Relaxed structures: SnO

Hydrostatic pressure was applied to SnO. The atoms and the lattice relaxed at each pressure.

SnO (Pca21), at 2 GPa, relaxed in r2SCAN+rVV10 (our DFT code):
{"group": "Pca2_1", "cell": {"a": 5.216, "b": 5.459, "c": 4.945}, "sites": [["O", "4a", 0.1206, 0.1111, 0.375], ["Sn", "4a", 0.0136, 0.2388, 0.9909]]}

SnO (Pca21), at 2 GPa, relaxed in rVV10 (our DFT code):
{"group": "Pca2_1", "cell": {"a": 5.316, "b": 5.556, "c": 5.01}, "sites": [["O", "4a", 0.1124, 0.1198, 0.3807], ["Sn", "4a", 0.0134, 0.238, 0.9852]]}

SnO (Pca21), at 2 GPa, relaxed in LDA (CP2K):
{"group": "Pca2_1", "cell": {"a": 5.152, "b": 5.388, "c": 4.832}, "sites": [["O", "4a", 0.114, 0.1195, 0.3811], ["Sn", "4a", 0.0108, 0.2416, 0.9848]]}

SnO (Pca21), at 4 GPa, relaxed in r2SCAN+rVV10 (our DFT code) (doubtful):
{"group": "Pca2_1", "cell": {"a": 5.294, "b": 5.544, "c": 4.369}, "sites": [["O", "4a", 0.1048, 0.1259, 0.4238], ["Sn", "4a", 0.0093, 0.2404, 0.9421]]}

SnO (started in Pca21), at 6 GPa, relaxed in r2SCAN+rVV10 (our DFT code):
{"group": "Pbcm", "cell": {"a": 5.471, "b": 5.243, "c": 4.32}, "sites": [["O", "4d", 0.1279, 0.604, 0.25], ["Sn", "4d", 0.2444, 0.5067, 0.75]]}

SnO (Pca21), at 6 GPa, relaxed in rVV10 (our DFT code):
{"group": "Pca2_1", "cell": {"a": 5.304, "b": 5.534, "c": 4.459}, "sites": [["O", "4a", 0.0998, 0.1332, 0.4327], ["Sn", "4a", 0.0057, 0.2445, 0.9332]]}

SnO (started in Pca21), at 6 GPa, relaxed in LDA (VASP):
{"group": "Pbcm", "cell": {"a": 5.377, "b": 5.16, "c": 4.28}, "sites": [["O", "4d", 0.1321, 0.6012, 0.25], ["Sn", "4d", 0.2503, 0.5025, 0.75]]}
